Relaxed structures: Sr2Ag4In3Al

One point defect at a time was put into Sr2Ag4In3Al: Al-on-Ag antisite (site 3 of 3); In vacancy (4-fold site); Ag-on-In antisite (4-fold site). The perfect cell has 30 atoms. Its lattice was held, and the atoms relaxed.

A neutral Al-on-Ag antisite (site 3 of 3) in Sr2Ag4In3Al (P-4m2), 30-atom cell, relaxed in r2SCAN:
30
Lattice="-4.6104 4.6104 0 -4.6104 -9.2208 0 0 0 11.5599" pbc="T T T"
In -6.916 -4.61 1.456
In -6.885 0.034 1.574
In -2.336 -0.034 1.574
Sr -4.61 -6.916 2.861
Sr -4.636 -2.324 2.938
Sr -4.585 2.324 2.938
Ag -6.916 -4.61 4.23
Ag -6.918 -0.012 4.321
Ag -2.303 0.012 4.321
In -6.841 -6.88 5.784
Al -4.638 -4.657 5.78
Al -9.194 -4.564 5.78
In -6.99 -2.341 5.784
In -2.305 -2.305 5.784
Al -4.61 0 5.779
Ag -4.646 -2.333 7.221
Ag -4.575 2.333 7.221
Al -4.61 -6.916 7.374
Sr -2.305 -4.61 8.621
Sr -2.305 0 8.621
Sr -6.916 -4.61 8.7
In -4.582 -2.275 9.977
In -4.639 2.275 9.977
In -4.61 -6.916 10.124
Ag -4.553 -4.547 11.556
Ag -2.305 -2.305 11.554
Ag -6.854 -2.247 11.557
Ag -0.057 -0.063 11.556
Ag -4.61 0 11.557
Ag -2.367 2.247 11.557

A neutral Al-on-Ag antisite (site 3 of 3) in Sr2Ag4In3Al (P-4m2), 30-atom cell, relaxed in PBEsol:
30
Lattice="-4.5548 4.5548 0 -4.5548 -9.1096 0 0 0 11.4869" pbc="T T T"
In -6.832 -4.555 1.421
In -6.79 0.046 1.591
In -2.319 -0.046 1.591
Sr -4.555 -6.832 2.82
Sr -4.584 -2.299 2.922
Sr -4.525 2.299 2.922
Ag -6.832 -4.555 4.166
Ag -6.843 -0.023 4.299
Ag -2.267 0.023 4.299
In -6.744 -6.781 5.75
Al -4.591 -4.595 5.739
Al -9.073 -4.514 5.739
In -6.92 -2.329 5.75
In -2.277 -2.277 5.745
Al -4.555 0 5.741
Ag -4.597 -2.305 7.17
Ag -4.512 2.305 7.17
Al -4.555 -6.832 7.373
Sr -2.285 -4.559 8.558
Sr -2.27 0.005 8.558
Sr -6.832 -4.555 8.671
In -4.51 -2.229 9.878
In -4.599 2.229 9.878
In -4.555 -6.832 10.11
Ag -4.473 -4.454 11.484
Ag -2.277 -2.277 11.48
Ag -6.734 -2.194 11.485
Ag -0.082 -0.101 11.484
Ag -4.555 0 11.484
Ag -2.376 2.194 11.485

A neutral In vacancy (4-fold site) in Sr2Ag4In3Al (P-4m2), 30-atom cell, relaxed in r2SCAN:
{"group": "C222", "cell": {"a": 6.52, "b": 19.56, "c": 11.56}, "sites": [["Ag", "2a", 0, 0, 0], ["Ag", "2b", 0, 0.5, 0], ["Ag", "4g", 0, 0.15, 0], ["Ag", "4g", 0, 0.3486, 0], ["Ag", "4k", 0.25, 0.25, 0.6484], ["Ag", "8l", 0.2224, 0.4211, 0.3998], ["Al", "2d", 0, 0, 0.5], ["Al", "4h", 0, 0.3234, 0.5], ["In", "4h", 0, 0.1731, 0.5], ["In", "4k", 0.25, 0.25, 0.8933], ["In", "8l", 0.2458, 0.4242, 0.1543], ["Sr", "4k", 0.25, 0.25, 0.2378], ["Sr", "8l", 0.2463, 0.0856, 0.7327]]}

A neutral In vacancy (4-fold site) in Sr2Ag4In3Al (P-4m2), 30-atom cell, relaxed in PBEsol:
{"group": "C222", "cell": {"a": 6.441, "b": 19.324, "c": 11.487}, "sites": [["Ag", "2a", 0, 0, 0], ["Ag", "2b", 0, 0.5, 0], ["Ag", "4g", 0, 0.1488, 0], ["Ag", "4g", 0, 0.3497, 0], ["Ag", "4k", 0.25, 0.25, 0.6447], ["Ag", "8l", 0.1815, 0.4346, 0.4171], ["Al", "2d", 0, 0, 0.5], ["Al", "4h", 0, 0.321, 0.5], ["In", "4h", 0, 0.1653, 0.5], ["In", "4k", 0.25, 0.25, 0.8917], ["In", "8l", 0.2436, 0.4247, 0.1609], ["Sr", "4k", 0.25, 0.25, 0.2348], ["Sr", "8l", 0.243, 0.088, 0.7394]]}

A neutral Ag-on-In antisite (4-fold site) in Sr2Ag4In3Al (P-4m2), 30-atom cell, relaxed in r2SCAN:
{"group": "C222", "cell": {"a": 6.52, "b": 19.56, "c": 11.56}, "sites": [["Ag", "2a", 0, 0, 0], ["Ag", "2b", 0, 0.5, 0], ["Ag", "2c", 0, 0.5, 0.5], ["Ag", "4g", 0, 0.1527, 0], ["Ag", "4g", 0, 0.347, 0], ["Ag", "4k", 0.25, 0.25, 0.6499], ["Ag", "8l", 0.2468, 0.0874, 0.3847], ["Al", "2d", 0, 0, 0.5], ["Al", "4h", 0, 0.3283, 0.5], ["In", "4h", 0, 0.1783, 0.5], ["In", "4k", 0.25, 0.25, 0.892], ["In", "8l", 0.2495, 0.4236, 0.1473], ["Sr", "4k", 0.25, 0.25, 0.2391], ["Sr", "8l", 0.2499, 0.415, 0.7347]]}

A neutral Ag-on-In antisite (4-fold site) in Sr2Ag4In3Al (P-4m2), 30-atom cell, relaxed in PBEsol:
{"group": "C222", "cell": {"a": 6.441, "b": 19.324, "c": 11.487}, "sites": [["Ag", "2a", 0, 0, 0], ["Ag", "2b", 0, 0.5, 0], ["Ag", "2c", 0, 0.5, 0.5], ["Ag", "4g", 0, 0.1527, 0], ["Ag", "4g", 0, 0.3472, 0], ["Ag", "4k", 0.25, 0.25, 0.65], ["Ag", "8l", 0.2466, 0.0872, 0.3829], ["Al", "2d", 0, 0, 0.5], ["Al", "4h", 0, 0.3295, 0.5], ["In", "4h", 0, 0.1778, 0.5], ["In", "4k", 0.25, 0.25, 0.8909], ["In", "8l", 0.2499, 0.4236, 0.1475], ["Sr", "4k", 0.25, 0.25, 0.2386], ["Sr", "8l", 0.2493, 0.415, 0.7352]]}
